Crystal record: C12H16CdN2S8 (C2/m)

This crystal was built from C12H16CdN2O8 (C2/m) by replacing O by S.

Our DFT code relaxed the cell in r2SCAN+D3(BJ), with our DFT code's soft PAW datasets, plane waves to 500 eV, Gaussian smearing of 0.02 eV. That geometry also served for the hybrid HSE06+D3(BJ) (VASP).

Computing times, on virtual CPUs of a shared AMD EPYC server
Method | k-points | One run
r2SCAN+D3(BJ) (our DFT code) | 3×3×3 | 81 s on 1 CPU
r2SCAN+D3(BJ) (VASP) | 3×3×3 | not given
TM (VASP) | 3×3×3 | not given
r2SCAN+D3(BJ)-ATM (our DFT code) | 3×3×3 | 59 s on 1 CPU
r2SCAN0 (VASP) | 2×2×2 | not given
HSE06+D3(BJ) (VASP) | 2×2×2 | not given
One run is the wall time to compute the 39-atom cell from scratch, at fixed geometry with those k-points, plus any analysis of its bands, orbitals and charges, which differs between methods. Semilocal runs correct the energies, forces and stresses of HSE06+D3(BJ) (VASP) for a coarse k-mesh, and a single run's time leaves them out.

An atom moved by 1.2 Å as the cell relaxed, so its bonds may not be those that it was built with. A machine-learned potential finds that this structure, once disturbed, distorts and gains at least 6 meV per atom. The formation energy's elemental references include diamond-cubic C and the S8 molecule. The HSE06+D3(BJ) k-mesh is coarse, which can put its gap about 0.1 eV off.

data_C12H16CdN2S8
_symmetry_space_group_name_H-M 'C2/m'
_symmetry_Int_Tables_number 12
_cell_length_a 16.674
_cell_length_b 7.871
_cell_length_c 9.343
_cell_angle_alpha 90
_cell_angle_beta 120.34
_cell_angle_gamma 90
loop_
_atom_site_label
_atom_site_fract_x
_atom_site_fract_y
_atom_site_fract_z
H1 0.4054 0 0.5798
H2 0.374 0 0.2892
H3 0.2107 0 0.0571
H4 0.112 0 0.3837
H5 0.3844 0.3349 0.1661
H6 0.4154 0.1583 0.049
C1 0.274 0 0.6757
C2 0.2607 0 0.5052
C3 0.335 0 0.476
C4 0.3175 0 0.3145
C5 0.2266 0 0.1848
C6 0.1714 0 0.3662
N1 0.1545 0 0.2108
S1 0.4631 0.264 0.1843
S2 0.1801 0 0.6971
S3 0.6149 0 0.1636
Cd1 0 0 0

At 0 K, rVV10 in our DFT code finds a vibration that is very soft or unstable.

Method | Band gap (eV) | Formation energy (eV/atom) | Volume per atom (Å³) | Harmonic-mean electron mass (m_e)
r2SCAN+D3(BJ) | 1.59 | −0.057 | 13.57 | 1.748
HSE06+D3(BJ) | 2.41 | n/a | n/a | n/a

In r2SCAN+D3(BJ) the gap is direct; the valence edge is mainly S p; the conduction edge is mainly C p and S p. r2SCAN0 typically makes a semiconductor's gap 0.7 eV too wide. The hybrid r2SCAN0 in the program VASP disagrees on the band gap, giving 3.28 eV. The machine-learned potential MACE-MPA-0+D3(BJ) has no result, as it relaxes the crystal to another structure.